Relaxed structures: BiSbTe3

Sheets with different numbers of (001) layers were taken from layered BiSbTe3, stacked as in the bulk. Indices refer to the conventional cell of the ordered crystal (P2/m). On the hexagonal axes of the simpler crystal in which Sb and Bi aren't told apart, (001) is of the type {0001}. Each sheet stands free in vacuum, and its atoms and in-plane lattice relaxed.

A sheet of BiSbTe3 (P2/m), 1 layer, relaxed in PBE+D3(BJ):
10
Lattice="7.454 0 0 0 4.2907 0 0 0 20.5071" pbc="T T F"
Te 2.405 0 6.541
Te 6.298 2.145 6.488
Bi 4.975 0 8.214
Sb 1.229 2.145 8.267
Te 0 0 10.254
Te 3.727 2.145 10.254
Sb 6.225 2.145 12.24
Bi 2.479 0 12.293
Te 5.049 0 13.966
Te 1.156 2.145 14.019

A sheet of BiSbTe3 (P2/m), 2 layers, relaxed in PBE+D3(BJ):
20
Lattice="7.4786 0 0 0 4.3066 0 0 0 30.568" pbc="T T F"
Te 2.417 0 6.531
Te 6.329 2.153 6.475
Bi 5.002 0 8.19
Sb 1.243 2.153 8.246
Te 7.478 0 10.228
Te 3.749 2.153 10.231
Sb 6.252 2.153 12.202
Bi 2.489 0 12.25
Te 5.055 0 13.919
Te 1.18 2.153 13.998
Te 7.41 0 16.649
Te 3.806 2.153 16.57
Bi 2.497 0 18.318
Sb 6.212 2.153 18.366
Te 4.987 0 20.34
Te 1.237 2.153 20.337
Sb 3.743 2.153 22.322
Bi 7.463 0 22.378
Te 2.569 0 24.037
Te 6.136 2.153 24.093

A sheet of BiSbTe3 (P2/m), 3 layers, relaxed in PBE+D3(BJ):
30
Lattice="7.4855 0 0 0 4.3135 0 0 0 40.6289" pbc="T T F"
Te 2.42 0 6.532
Te 6.336 2.157 6.475
Bi 5.008 0 8.187
Sb 1.246 2.157 8.244
Te 0 0 10.223
Te 3.755 2.157 10.227
Bi 2.494 0 12.241
Sb 6.262 2.157 12.194
Te 5.063 0 13.909
Te 1.185 2.157 13.989
Te 3.816 2.157 16.548
Te 7.421 0 16.629
Bi 2.508 0 18.29
Sb 6.226 2.157 18.34
Te 4.991 0 20.314
Te 1.248 2.157 20.314
Bi 7.473 0 22.339
Sb 3.755 2.157 22.289
Te 2.56 0 24
Te 6.165 2.157 24.081
Te 1.31 2.157 26.64
Te 4.919 0 26.72
Bi 0.001 0 28.388
Sb 3.72 2.157 28.435
Te 2.495 0 30.406
Te 6.226 2.157 30.402
Bi 4.974 0 32.442
Sb 1.25 2.157 32.385
Te 0.076 0 34.097
Te 3.645 2.157 34.154
